Relaxed structures from a DFT study of Si on N's site in BN (P63/mmc)

They can include metastable forms and reference structures, such as a clean host or a free molecule. Learned potentials proposed many of the starting structures, and made any amorphous part.

A periodic cell (B48N47Si, charge +1), relaxed in DD-RSH-CAM:
96
Lattice="3.7508 -6.4965 6.5286 -7.5016 0 6.5286 -5.001 -8.662 0" pbc="T T T"
N -3.743 -7.948 1.354
B -5.007 -7.279 1.4
B -1.263 -0.744 1.447
B -2.489 -7.222 1.519
N -0.004 -1.443 1.495
B 0 -2.886 1.6
N -2.51 -1.456 1.568
N -2.501 -5.783 1.658
B -1.241 -5.049 1.656
N -1.253 -3.609 1.651
B -2.503 -2.896 1.654
B -3.723 -5.065 1.781
N -3.757 -3.634 1.751
N -5.003 -5.872 1.929
Si -4.989 -7.013 3.685
B -6.469 -8.009 4.412
B -3.517 -8.016 4.43
B -4.995 -10.096 4.724
N -6.281 -9.397 4.701
N -3.705 -9.41 4.699
N -7.572 -7.219 4.834
B -3.749 -12.272 4.895
N -2.492 -11.566 4.924
N -4.994 -11.534 4.871
B -7.514 -10.108 4.92
B -2.472 -10.133 4.885
N -8.767 -9.386 4.943
N -1.23 -9.399 4.945
B -8.803 -7.948 4.934
N -2.428 -7.222 4.88
B 0.009 -5.778 4.948
B -4.999 -5.552 4.89
N 1.248 -5.051 4.911
B -1.197 -7.955 4.966
N 0.028 -7.221 4.975
B -7.522 -5.766 4.951
B -2.477 -5.764 4.984
N -1.237 -5.045 4.984
B -1.24 -3.597 4.964
N -2.487 -2.869 5.026
B -5.013 -1.437 4.989
N -6.286 -4.991 5.092
N -3.716 -4.991 5.121
B -6.276 -3.559 5.097
B -3.733 -3.56 5.119
N -5.005 -2.868 5.082
N -2.52 -14.452 7.88
B -11.248 -9.399 7.973
B -3.768 -13.723 8.053
N -10.001 -10.1 8.082
B -8.748 -9.379 8.11
N -8.751 -7.934 8.103
B -0.008 -7.227 8.139
N -0.005 -5.78 8.121
N -6.253 -12.267 8.183
N -3.754 -12.282 8.185
B -7.503 -11.54 8.182
B -5.012 -11.544 8.192
N -7.501 -10.096 8.163
N -5.001 -10.104 8.209
B -6.252 -9.374 8.186
B -3.754 -9.384 8.238
N -1.253 -7.953 8.214
N -6.249 -7.932 8.188
N -3.749 -7.943 8.223
B -7.496 -7.211 8.162
B -4.999 -7.211 8.212
B -2.502 -7.219 8.216
N -7.5 -5.768 8.179
N -4.999 -5.768 8.212
N -2.5 -5.774 8.204
B -6.247 -5.045 8.191
B -3.75 -5.046 8.206
B -1.255 -5.05 8.177
N -6.252 -3.601 8.17
N -3.75 -3.601 8.193
B -4.999 -2.881 8.152
B -2.533 -11.562 8.313
N -2.5 -10.13 8.296
B -1.254 -9.393 8.273
N -8.762 -13.723 11.45
B -8.75 -12.285 11.449
N -5.003 -7.217 11.445
B -5.01 -5.778 11.437
B -7.52 -14.445 11.457
N -6.282 -13.719 11.479
B -6.262 -12.28 11.479
N -7.504 -11.561 11.478
N -5.012 -11.552 11.508
B -7.491 -10.12 11.481
B -5.006 -10.106 11.515
N -6.249 -9.392 11.491
N -3.769 -9.365 11.538
B -6.239 -7.949 11.477
B -3.761 -7.932 11.476
N -2.511 -7.219 11.468

A periodic cell (B48N47Si, net moment 1 μB), relaxed in DD-RSH-CAM:
96
Lattice="3.7508 -6.4965 6.5286 -7.5016 0 6.5286 -5.001 -8.662 0" pbc="T T T"
N -3.744 -7.948 1.376
B -5.003 -7.223 1.358
B -3.749 -9.391 1.501
B -2.496 -7.221 1.495
N -2.505 -5.778 1.535
B -3.751 -5.051 1.484
N -0.001 -1.445 1.541
B -1.254 -0.729 1.488
B -1.252 -5.057 1.612
N -3.751 -3.612 1.575
N -1.252 -3.613 1.624
B -2.501 -2.891 1.597
B -0.001 -2.89 1.617
N -2.502 -1.447 1.577
Si -4.986 -7.207 3.85
B -6.435 -8.032 4.708
B -3.556 -8.043 4.729
B -5.005 -5.555 4.737
B -3.747 -12.269 4.935
N -2.484 -11.572 4.932
N 1.247 -5.045 4.901
N -4.998 -11.547 4.984
B -4.997 -10.107 4.976
B -2.463 -10.144 4.995
N -8.77 -9.379 5.028
N -6.285 -9.419 5.005
N -3.701 -9.438 4.992
N -1.225 -9.392 4.981
B -8.804 -7.935 5.003
B -1.192 -7.944 5.02
N -7.575 -7.215 4.976
N -2.422 -7.224 5.023
N 0.035 -7.212 4.969
B -7.515 -5.76 4.953
B -2.49 -5.768 5.014
B 0.006 -5.77 4.958
N -6.285 -4.979 5.003
N -1.244 -5.046 5.009
B -6.277 -3.556 5.035
B -1.249 -3.603 5.032
B -5.012 -1.431 5
B -7.524 -10.118 5.074
N -3.73 -4.995 5.052
B -3.745 -3.573 5.101
N -5.009 -2.864 5.053
N -2.5 -2.88 5.098
N -2.511 -14.445 7.897
N -1.252 -12.267 7.895
B -3.757 -13.718 8.02
B -2.503 -11.547 8.015
N -3.75 -12.275 8.067
N -10.004 -10.108 8.138
N -2.503 -10.108 8.112
B -1.252 -9.387 8.124
N -8.754 -7.943 8.128
B -0.002 -7.223 8.129
N -0.001 -5.779 8.122
N -6.251 -12.275 8.197
B -7.503 -11.552 8.211
B -5.002 -11.552 8.155
N -7.503 -10.108 8.204
N -5.002 -10.11 8.184
B -8.753 -9.387 8.155
B -6.252 -9.385 8.201
B -3.753 -9.385 8.167
N -6.254 -7.942 8.209
N -3.752 -7.943 8.206
N -1.251 -7.945 8.168
B -7.502 -7.22 8.174
B -5.003 -7.221 8.217
B -2.502 -7.222 8.193
N -7.505 -5.777 8.182
N -5.003 -5.778 8.224
N -2.501 -5.778 8.211
B -6.252 -5.056 8.203
B -3.753 -5.056 8.221
B -1.251 -5.056 8.181
N -6.254 -3.611 8.191
N -3.753 -3.611 8.22
B -5.003 -2.89 8.188
B -7.519 -14.434 11.428
N -8.759 -13.715 11.392
B -8.742 -12.28 11.421
B -6.256 -12.267 11.443
N -7.497 -11.548 11.42
N -6.244 -9.378 11.443
B -6.233 -7.936 11.445
B -3.758 -7.917 11.443
N -4.999 -7.203 11.406
N -2.507 -7.209 11.448
B -5.008 -5.765 11.405
N -6.283 -13.707 11.462
N -5.009 -11.538 11.469
B -7.488 -10.107 11.453
B -5.002 -10.094 11.465
N -3.768 -9.349 11.497

A periodic cell (B48N47Si, charge -1), relaxed in DD-RSH-CAM:
96
Lattice="3.7508 -6.4965 6.5286 -7.5016 0 6.5286 -5.001 -8.662 0" pbc="T T T"
N -3.727 -7.955 1.326
B -3.743 -9.378 1.465
B -2.501 -7.229 1.464
N -2.504 -5.778 1.518
B -3.76 -5.051 1.45
N -3.75 -3.606 1.546
N -2.504 -1.446 1.544
N 0 -1.439 1.52
B -1.257 -0.715 1.45
B -5.001 -7.218 1.57
B -1.257 -5.056 1.598
N -1.252 -3.609 1.604
B -2.503 -2.887 1.57
B -0.002 -2.88 1.6
Si -4.992 -7.216 3.799
B -6.39 -8.017 4.776
B -3.603 -8.026 4.78
B -5.005 -5.615 4.789
B -3.749 -12.275 4.923
N -2.488 -11.575 4.914
N 0.029 -7.219 4.947
B 0.005 -5.776 4.941
N 1.248 -5.052 4.876
N -4.999 -11.554 4.987
B -4.997 -10.109 5.021
B -2.473 -10.144 5.001
N -8.769 -9.386 5.017
N -3.707 -9.44 5.047
N -1.229 -9.397 4.968
B -8.793 -7.939 5.009
B -1.205 -7.948 5.018
N -7.566 -7.221 5.037
B -7.509 -5.771 4.991
B -2.495 -5.778 5.039
N -1.244 -5.054 5.003
B -6.273 -3.574 5.032
B -1.248 -3.611 5.025
N -5.008 -2.873 5.032
B -5.01 -1.439 4.975
B -7.518 -10.121 5.081
N -6.281 -9.423 5.072
N -2.432 -7.23 5.063
N -6.282 -4.995 5.051
N -3.731 -5.009 5.089
B -3.745 -3.589 5.093
N -2.499 -2.889 5.081
N -2.523 -14.45 7.848
N -1.25 -12.246 7.848
B -3.749 -13.725 7.989
B -2.49 -11.546 7.988
N -3.745 -12.275 8.056
B -4.992 -11.554 8.148
N -9.998 -10.109 8.111
N -2.5 -10.102 8.095
B -8.75 -9.385 8.138
B -1.25 -9.384 8.106
N -8.747 -7.943 8.108
B -0.001 -7.22 8.106
N -0.005 -5.778 8.095
N -6.248 -12.274 8.187
B -7.499 -11.551 8.203
N -7.499 -10.108 8.197
N -4.998 -10.109 8.182
B -6.248 -9.385 8.193
B -3.748 -9.383 8.156
N -6.25 -7.942 8.206
N -3.752 -7.94 8.202
N -1.251 -7.941 8.155
B -7.5 -7.221 8.161
B -5.001 -7.218 8.21
B -2.502 -7.22 8.183
N -7.505 -5.776 8.174
N -5.004 -5.774 8.216
N -2.502 -5.776 8.202
B -6.254 -5.052 8.191
B -3.753 -5.054 8.21
B -1.25 -5.056 8.166
N -6.253 -3.606 8.177
N -3.75 -3.61 8.21
B -5 -2.886 8.171
B -7.517 -14.438 11.413
N -8.758 -13.72 11.36
N -6.278 -13.713 11.44
B -8.744 -12.285 11.409
B -6.255 -12.273 11.429
N -7.498 -11.553 11.395
B -7.492 -10.113 11.432
B -5.002 -10.103 11.45
N -6.246 -9.384 11.418
B -6.236 -7.941 11.42
B -3.756 -7.928 11.416
N -4.999 -7.212 11.377
N -2.507 -7.216 11.418
B -5.005 -5.772 11.389
N -5.007 -11.545 11.467
N -3.766 -9.361 11.477

A periodic cell (B48N47Si, charge -2, net moment 1 μB), relaxed in DD-RSH-CAM:
96
Lattice="3.7508 -6.4965 6.5286 -7.5016 0 6.5286 -5.001 -8.662 0" pbc="T T T"
B -3.752 -9.381 1.598
N -6.256 -7.938 1.56
N -3.753 -7.941 1.577
B -5.003 -7.219 1.587
B -2.501 -7.223 1.627
N -4.998 -5.776 1.573
N -2.495 -5.778 1.592
B -3.747 -5.057 1.588
B -1.237 -5.062 1.631
N -3.746 -3.612 1.58
N -1.245 -3.612 1.589
B -2.496 -2.891 1.573
B 0.003 -2.885 1.614
N -2.499 -1.446 1.565
N -0.001 -1.441 1.571
B -1.251 -0.718 1.568
B -7.501 -10.115 4.689
B -4.994 -10.108 4.734
N -6.266 -9.418 4.683
N -3.717 -9.43 4.724
B -8.776 -7.932 4.746
N -7.556 -7.21 4.708
N -2.443 -7.218 4.741
N -6.283 -5.003 4.728
N -3.728 -5.017 4.707
B -3.741 -3.599 4.702
N -2.494 -2.888 4.698
B -3.747 -12.275 4.839
N -4.993 -11.558 4.774
N -2.488 -11.569 4.835
B -2.486 -10.129 4.773
N -8.759 -9.383 4.754
N -1.235 -9.389 4.83
B -1.22 -7.935 4.794
B -7.509 -5.767 4.764
B -2.494 -5.774 4.756
N -1.238 -5.049 4.793
B -6.27 -3.586 4.766
B -1.243 -3.611 4.755
N -5.003 -2.875 4.768
B -5.001 -1.44 4.809
N 0.023 -7.213 4.877
B 0.006 -5.772 4.862
N 1.252 -5.051 4.906
B -6.358 -7.996 5.011
B -3.64 -8.004 5.032
B -5.005 -5.651 5.027
Si -5.007 -7.22 6.088
B -3.755 -13.712 8.115
N -3.752 -12.268 8.127
B -5.002 -7.218 8.146
B -0.001 -7.22 8.132
N -0.005 -5.775 8.123
N -6.254 -12.27 8.175
B -7.506 -11.546 8.216
B -5.002 -11.538 8.181
B -2.497 -11.549 8.151
N -10.005 -10.104 8.155
N -7.508 -10.11 8.245
N -2.491 -10.112 8.206
B -8.753 -9.384 8.209
B -1.247 -9.386 8.172
N -8.76 -7.944 8.22
N -1.241 -7.944 8.2
B -1.262 -5.056 8.177
N -6.253 -3.599 8.221
N -3.752 -3.601 8.246
B -5.002 -2.884 8.21
N -5.001 -10.1 8.267
B -6.262 -9.371 8.343
B -3.737 -9.372 8.326
B -7.497 -7.236 8.333
B -2.504 -7.235 8.323
N -7.494 -5.779 8.257
N -2.506 -5.777 8.264
B -6.234 -5.048 8.331
B -3.768 -5.049 8.341
N -6.283 -7.959 8.496
N -3.716 -7.959 8.484
N -5.001 -5.737 8.493
B -7.508 -14.437 11.421
N -6.272 -13.709 11.363
B -8.746 -12.28 11.419
B -6.255 -12.267 11.386
N -7.502 -11.548 11.422
N -5.014 -11.539 11.358
B -7.498 -10.103 11.412
B -5.005 -10.099 11.401
N -6.25 -9.38 11.445
N -3.764 -9.364 11.39
B -6.239 -7.935 11.425
B -3.754 -7.928 11.414
N -2.5 -7.213 11.42
B -5.002 -5.773 11.442
N -8.752 -13.717 11.459
N -4.997 -7.21 11.473

A periodic cell (B48N47Si, charge -3), relaxed in DD-RSH-CAM:
96
Lattice="3.7508 -6.4965 6.5286 -7.5016 0 6.5286 -5.001 -8.662 0" pbc="T T T"
B -3.751 -9.379 1.592
N -6.259 -7.94 1.569
N -3.75 -7.941 1.575
B -5.003 -7.219 1.633
B -2.501 -7.224 1.623
N -4.997 -5.775 1.577
N -2.494 -5.778 1.578
B -3.747 -5.058 1.586
B -1.235 -5.065 1.624
N -3.745 -3.612 1.571
N -1.245 -3.613 1.579
B -2.496 -2.89 1.565
B 0.003 -2.884 1.604
N -2.5 -1.446 1.559
N -0.001 -1.441 1.558
B -1.252 -0.717 1.57
B -7.486 -10.11 4.687
B -4.994 -10.108 4.704
N -6.255 -9.415 4.654
N -3.729 -9.423 4.696
B -8.758 -7.925 4.747
N -7.544 -7.203 4.683
N -2.456 -7.212 4.711
B -7.511 -5.766 4.739
B -2.495 -5.775 4.725
N -6.284 -5.017 4.704
N -3.726 -5.029 4.678
B -3.739 -3.614 4.7
B -1.24 -3.612 4.748
N -2.491 -2.89 4.696
B -3.748 -12.276 4.838
N -4.991 -11.562 4.764
N -2.492 -11.566 4.833
B -2.502 -10.118 4.768
N -8.752 -9.381 4.762
N -1.245 -9.383 4.834
B -1.238 -7.925 4.791
N -1.235 -5.048 4.783
B -6.266 -3.604 4.766
N -5.001 -2.88 4.775
B -4.992 -1.444 4.819
N 0.017 -7.211 4.882
B 0.004 -5.771 4.863
N 1.254 -5.054 4.913
B -6.294 -7.961 4.971
B -3.703 -7.968 4.992
B -5.004 -5.722 4.99
Si -5.009 -7.22 6.166
B -3.755 -13.713 8.121
N -3.752 -12.267 8.122
N -10.004 -10.104 8.139
B -0.003 -7.221 8.132
N -0.006 -5.776 8.123
N -6.253 -12.27 8.175
B -7.505 -11.546 8.214
B -5.001 -11.535 8.183
B -2.495 -11.549 8.155
N -7.509 -10.111 8.245
N -2.49 -10.112 8.206
B -8.753 -9.384 8.201
B -1.247 -9.387 8.171
N -8.76 -7.947 8.212
N -1.241 -7.945 8.205
B -5.003 -7.219 8.164
B -1.265 -5.058 8.181
N -6.254 -3.596 8.214
N -3.751 -3.599 8.245
B -5.001 -2.884 8.201
N -5 -10.099 8.281
B -3.734 -9.369 8.342
B -7.495 -7.241 8.342
B -2.507 -7.239 8.341
N -7.493 -5.78 8.263
N -2.507 -5.777 8.279
B -6.231 -5.047 8.341
B -6.264 -9.367 8.357
B -3.774 -5.048 8.355
N -6.29 -7.963 8.54
N -3.71 -7.962 8.529
N -5.003 -5.728 8.534
B -7.502 -14.437 11.432
N -6.266 -13.707 11.37
B -8.751 -12.276 11.424
B -6.256 -12.264 11.39
N -7.506 -11.545 11.426
N -5.02 -11.536 11.355
B -7.508 -10.098 11.418
B -5.007 -10.098 11.405
N -3.762 -9.37 11.397
B -6.244 -7.934 11.427
B -3.752 -7.933 11.418
N -2.496 -7.215 11.431
B -5 -5.774 11.447
N -8.75 -13.716 11.467
N -6.255 -9.379 11.453
N -4.997 -7.212 11.479

A periodic cell (B48N47Si, net moment 1 μB), relaxed in DD-RSH-CAM:
96
Lattice="3.7508 -6.4965 6.5286 -7.5016 0 6.5286 -5.001 -8.662 0" pbc="T T T"
B -3.751 -9.383 1.602
N -6.252 -7.94 1.574
N -3.751 -7.94 1.59
B -5.001 -7.218 1.581
B -2.501 -7.219 1.623
N -5.001 -5.775 1.587
N -2.499 -5.776 1.607
B -3.751 -5.054 1.594
B -1.249 -5.054 1.633
N -3.751 -3.609 1.59
N -1.249 -3.611 1.597
B -2.5 -2.888 1.583
B 0.001 -2.887 1.613
N -2.502 -1.444 1.575
N 0 -1.444 1.587
B -1.25 -0.721 1.578
B -7.523 -10.122 4.694
N -8.77 -9.383 4.737
N -6.282 -9.426 4.738
B -8.801 -7.939 4.749
B -3.743 -3.575 4.711
N -2.496 -2.885 4.7
B -3.743 -12.274 4.837
N -4.994 -11.553 4.79
N -2.482 -11.573 4.824
B -4.994 -10.113 4.783
B -2.461 -10.144 4.774
N -3.7 -9.44 4.774
N -1.221 -9.396 4.809
B -1.193 -7.948 4.792
N -7.572 -7.218 4.773
N -2.422 -7.226 4.792
B -7.514 -5.763 4.823
B -2.487 -5.77 4.807
N -6.282 -4.984 4.794
N -3.726 -4.997 4.768
N -1.24 -5.05 4.807
B -6.272 -3.56 4.774
B -1.246 -3.607 4.765
N -5.006 -2.864 4.756
B -5.012 -1.432 4.788
N 0.033 -7.214 4.856
B 0.011 -5.772 4.856
N 1.254 -5.049 4.887
B -6.436 -8.041 5.051
B -3.557 -8.05 5.07
B -5.003 -5.558 5.075
Si -5 -7.225 5.954
B -3.751 -13.715 8.121
N -3.752 -12.27 8.139
B -2.499 -11.55 8.147
B 0 -7.219 8.131
N -0.002 -5.775 8.127
N -6.252 -12.271 8.165
B -7.501 -11.549 8.19
B -5 -11.549 8.175
N -10.001 -10.106 8.153
N -7.501 -10.106 8.211
N -5.001 -10.103 8.247
N -2.501 -10.105 8.189
B -8.752 -9.384 8.19
B -1.25 -9.384 8.163
N -8.751 -7.941 8.2
N -1.252 -7.94 8.178
N -7.498 -5.776 8.244
N -2.503 -5.776 8.243
B -1.251 -5.053 8.17
N -6.25 -3.61 8.199
N -3.75 -3.61 8.213
B -5 -2.886 8.19
B -6.253 -9.388 8.3
B -3.747 -9.388 8.292
B -7.506 -7.22 8.296
B -2.495 -7.219 8.287
B -6.252 -5.048 8.297
B -3.749 -5.048 8.301
N -6.259 -7.945 8.416
N -3.741 -7.945 8.411
B -5 -7.218 8.419
N -5.001 -5.765 8.422
N -6.279 -13.709 11.347
B -7.515 -14.434 11.399
N -8.754 -13.716 11.434
B -8.74 -12.281 11.4
B -6.255 -12.269 11.377
N -7.496 -11.551 11.4
N -5.007 -11.541 11.369
B -7.484 -10.111 11.391
B -5 -10.097 11.395
N -6.242 -9.38 11.421
N -3.764 -9.355 11.374
B -6.233 -7.938 11.422
B -3.755 -7.922 11.412
N -4.997 -7.207 11.448
N -2.507 -7.209 11.392
B -5.001 -5.768 11.438

A periodic cell (B48N47Si, charge -2, atomic moments summing to 0.5 μB), relaxed in r2SCAN+rVV10:
96
Lattice="3.7508 -6.4965 6.5286 -7.5016 0 6.5286 -5.001 -8.662 0" pbc="T T T"
N -6.256 -7.938 1.55
N -2.5 -1.446 1.548
B -3.752 -9.382 1.581
N -3.752 -7.94 1.561
B -5.002 -7.217 1.572
B -2.499 -7.222 1.612
N -4.999 -5.774 1.558
N -2.493 -5.777 1.571
B -3.745 -5.057 1.57
B -1.233 -5.064 1.617
N -3.747 -3.612 1.561
N -1.245 -3.614 1.575
B -2.496 -2.892 1.555
B 0.004 -2.887 1.602
N -0.002 -1.443 1.553
B -1.252 -0.719 1.555
N -6.26 -9.406 4.643
B -7.499 -10.109 4.663
B -4.996 -10.107 4.702
N -8.759 -9.383 4.745
N -3.727 -9.414 4.688
B -8.765 -7.933 4.727
N -7.537 -7.212 4.672
N -2.461 -7.217 4.71
B -7.506 -5.769 4.739
B -2.496 -5.774 4.728
N -6.273 -5.019 4.699
N -3.735 -5.028 4.67
B -3.745 -3.603 4.679
B -1.244 -3.61 4.742
N -2.495 -2.887 4.675
B -3.748 -12.275 4.842
N -4.994 -11.557 4.761
N -2.492 -11.561 4.828
B -2.492 -10.119 4.753
N -1.237 -9.388 4.822
B -1.232 -7.934 4.783
N -1.239 -5.05 4.783
B -6.263 -3.596 4.758
N -5.003 -2.875 4.763
B -5.002 -1.439 4.817
N 0.014 -7.213 4.887
B 0.005 -5.771 4.873
N 1.254 -5.052 4.926
B -6.336 -7.987 5.01
B -3.665 -7.99 5.035
B -5.002 -5.675 5.03
Si -5.008 -7.222 6.157
B -3.757 -13.711 8.1
N -3.753 -12.267 8.107
B -2.498 -11.547 8.137
N -10.005 -10.104 8.136
B -0.003 -7.22 8.121
N -0.006 -5.775 8.107
N -6.253 -12.27 8.162
B -7.505 -11.547 8.211
B -5.003 -11.535 8.167
N -2.494 -10.109 8.206
B -8.753 -9.384 8.201
B -1.247 -9.385 8.166
N -8.757 -7.943 8.218
N -1.244 -7.943 8.205
B -5.002 -7.218 8.223
B -1.265 -5.057 8.166
N -6.253 -3.603 8.227
B -5.002 -2.885 8.205
N -7.507 -10.108 8.25
N -5.001 -10.097 8.277
N -7.492 -5.781 8.267
N -2.508 -5.779 8.278
N -3.752 -3.603 8.253
B -6.261 -9.37 8.376
B -3.738 -9.37 8.358
B -7.494 -7.237 8.363
B -2.506 -7.235 8.359
B -6.233 -5.05 8.368
B -3.769 -5.051 8.378
N -6.283 -7.96 8.569
N -3.716 -7.959 8.558
N -5.001 -5.738 8.57
B -7.503 -14.435 11.437
N -6.263 -13.709 11.36
B -8.749 -12.274 11.425
B -6.253 -12.267 11.384
N -7.502 -11.548 11.425
N -5.01 -11.541 11.351
B -7.499 -10.102 11.419
B -5.004 -10.101 11.413
N -3.759 -9.372 11.403
B -6.244 -7.936 11.447
B -3.753 -7.934 11.438
N -2.501 -7.213 11.442
N -8.75 -13.714 11.48
N -6.25 -9.381 11.464
N -4.998 -7.214 11.504
B -5 -5.775 11.467
